Relaxed structures: CrAu5

A uniaxial stress strained CrAu5 along [001]. Positive strain is tensile. Indices refer to the conventional cell of the ordered crystal (C2/m). On the cubic axes of the simpler crystal in which Cr and Au aren't told apart, [001] is of the type <211>. The atoms and the rest of the lattice relaxed, so that the only stress is the imposed one.

CrAu5 (C2/m), -2% uniaxial strain along [001], spin-polarized, relaxed in PBEsol (VASP):
{"group": "C2/m", "cell": {"a": 4.985, "b": 8.61, "c": 4.863, "beta": 108.39}, "sites": [["Au", "2d", 0, 0.5, 0.5], ["Au", "4g", 0, 0.3318, 0], ["Au", "4h", 0, 0.1624, 0.5], ["Cr", "2a", 0, 0, 0]]}

CrAu5 (C2/m), -1% uniaxial strain along [001], spin-polarized, relaxed in PBEsol (VASP):
{"group": "C2/m", "cell": {"a": 4.985, "b": 8.569, "c": 4.912, "beta": 108.92}, "sites": [["Au", "2d", 0, 0.5, 0.5], ["Au", "4g", 0, 0.3319, 0], ["Au", "4h", 0, 0.1628, 0.5], ["Cr", "2a", 0, 0, 0]]}

CrAu5 (C2/m), +1% uniaxial strain along [001], spin-polarized, relaxed in PBEsol (VASP):
{"group": "C2/m", "cell": {"a": 4.981, "b": 8.506, "c": 5.011, "beta": 109.95}, "sites": [["Au", "2d", 0, 0.5, 0.5], ["Au", "4g", 0, 0.3321, 0], ["Au", "4h", 0, 0.1634, 0.5], ["Cr", "2a", 0, 0, 0]]}

CrAu5 (C2/m), +2% uniaxial strain along [001], spin-polarized, relaxed in PBEsol (VASP):
{"group": "C2/m", "cell": {"a": 4.977, "b": 8.482, "c": 5.061, "beta": 110.48}, "sites": [["Au", "2d", 0, 0.5, 0.5], ["Au", "4g", 0, 0.3322, 0], ["Au", "4h", 0, 0.1636, 0.5], ["Cr", "2a", 0, 0, 0]]}

CrAu5 (C2/m), +2% uniaxial strain along [001], other dimensions held, spin-polarized, relaxed in PBEsol (VASP):
{"group": "C2/m", "cell": {"a": 4.993, "b": 8.536, "c": 5.061, "beta": 109.77}, "sites": [["Au", "2d", 0, 0.5, 0.5], ["Au", "4g", 0, 0.3322, 0], ["Au", "4h", 0, 0.1636, 0.5], ["Cr", "2a", 0, 0, 0]]}
